Monoclinic Mg2Pd5Au5 from first principles

The starting structure is a calculated one from the Alexandria database (agm003374357).

The geometry is from r2SCAN (VASP, 450 eV cutoff) under symmetry constraints. Single-point runs followed with MS-PBEl (VASP). Values from PBEsol (VASP) and the machine-learned potential SevenNet-l3i5 follow a separate relaxation.

Computing times, on virtual CPUs of a shared Intel Xeon server
Method | k-points | One run
r2SCAN (VASP) | 9×9×4 | not given
r2SCAN (GPAW) | 9×9×4 | 21 min on 8 CPUs
PBEsol (VASP) | 9×9×4 | not given
MS-PBEl (VASP) | 9×9×4 | not given
SevenNet-l3i5 | n/a | under 1 s on 1 CPU
One run is the wall time to compute the 12-atom cell from scratch, at fixed geometry with those k-points, plus any analysis of its bands, orbitals and charges, which differs between methods.

MS-PBEl is a meta-GGA “made simple”, meant for molecules on metals. The density of states is a broadened average over interpolated bands, and can be 20% or more from the value at the Fermi level itself.

data_Mg2Pd5Au5
_symmetry_space_group_name_H-M 'C2/m'
_symmetry_Int_Tables_number 12
_cell_length_a 12.04
_cell_length_b 4.028
_cell_length_c 8.912
_cell_angle_alpha 90
_cell_angle_beta 116.3
_cell_angle_gamma 90
loop_
_atom_site_label
_atom_site_fract_x
_atom_site_fract_y
_atom_site_fract_z
Mg1 0.0836 0 0.7473
Pd1 0 0 0
Pd2 0.166 0 0.4987
Pd3 0.2545 0 0.2527
Au1 0 0.5 0.5
Au2 0.6664 0 0.0006
Au3 0.5857 0 0.2532

Formation energy (eV/atom): r2SCAN gives −0.402, PBEsol gives −0.389, SevenNet-l3i5 gives −0.378
Volume per atom (Å³): r2SCAN gives 16.14, PBEsol gives 15.73, SevenNet-l3i5 gives 16.67
Bulk modulus (GPa): SevenNet-l3i5 gives 128
Density of states within 0.4 eV of E_F (states/eV per atom): r2SCAN gives 0.36, PBEsol gives 0.40, MS-PBEl gives 0.42

It has no band gap in r2SCAN.

At 0 K, SevenNet-l3i5 finds no imaginary vibration in a supercell of 48 atoms.